Crystal record: Y6CdIn5 (Cmmm)

Y6CdIn5 was derived from Y6AgIn5 (Cmmm) by replacing Ag by Cd.

How was it computed?
We optimised the atoms and lattice with plane-wave r2SCAN in VASP, keeping the symmetry. For comparison we relaxed it with PBEsol (Quantum ESPRESSO) and the machine-learned potential MACE-MPA-0.

Computing times, on virtual CPUs of a shared Intel Xeon server
Method | k-points | One run
r2SCAN (VASP) | 6×6×4 | not given
PBEsol (Quantum ESPRESSO) | 6×6×4 | 5.3 min on 16 CPUs
MACE-MPA-0 | n/a | under 1 s on 1 CPU
One run is the wall time to compute the 12-atom cell from scratch, at fixed geometry with those k-points, plus any analysis of its bands, orbitals and charges, which differs between methods.

The density of states is a broadened average over interpolated bands, and can be 20% or more from the value at the Fermi level itself.

Where are the atoms?
data_Y6CdIn5
_symmetry_space_group_name_H-M 'Cmmm'
_symmetry_Int_Tables_number 65
_cell_length_a 5.32
_cell_length_b 15.968
_cell_length_c 7.454
_cell_angle_alpha 90
_cell_angle_beta 90
_cell_angle_gamma 90
loop_
_atom_site_label
_atom_site_fract_x
_atom_site_fract_y
_atom_site_fract_z
Y1 0 0 0.2503
Y2 0 0.3332 0.2487
Cd1 0 0.5 0
In1 0 0.5 0.5
In2 0 0.1635 0
In3 0 0.1668 0.5

What does the calculation predict?
Property | Method and value
Formation energy (eV/atom) | r2SCAN gives −0.604, PBEsol gives −0.540, MACE-MPA-0 gives −0.493
Volume per atom (Å³) | r2SCAN gives 26.38, PBEsol gives 25.33, MACE-MPA-0 gives 26.86
Bulk modulus (GPa) | MACE-MPA-0 gives 59
Density of states within 0.4 eV of E_F (states/eV per atom) | r2SCAN gives 0.53, PBEsol gives 0.59

It has no band gap in r2SCAN, and the states at the Fermi level are mainly Y d.

What is known of its stability?
At 0 K, MACE-MPA-0 finds no imaginary vibration at the zone centre.